Relaxed structures: K2Se

In K2Se, every Se atom was replaced by O or Te. Each began in the structure of K2Se, and the atoms and the lattice relaxed within its symmetry.

K2Se (Fm-3m), relaxed in LDA (GPAW):
{"group": "Fm-3m", "cell": {"a": 7.453}, "sites": [["K", "8c", 0.25, 0.25, 0.25], ["Se", "4a", 0, 0, 0]]}

K2O (Fm-3m), relaxed in LDA (GPAW):
{"group": "Fm-3m", "cell": {"a": 6.182}, "sites": [["K", "8c", 0.25, 0.25, 0.25], ["O", "4a", 0, 0, 0]]}

K2Te (Fm-3m), relaxed in LDA (GPAW):
{"group": "Fm-3m", "cell": {"a": 7.922}, "sites": [["K", "8c", 0.25, 0.25, 0.25], ["Te", "4a", 0, 0, 0]]}
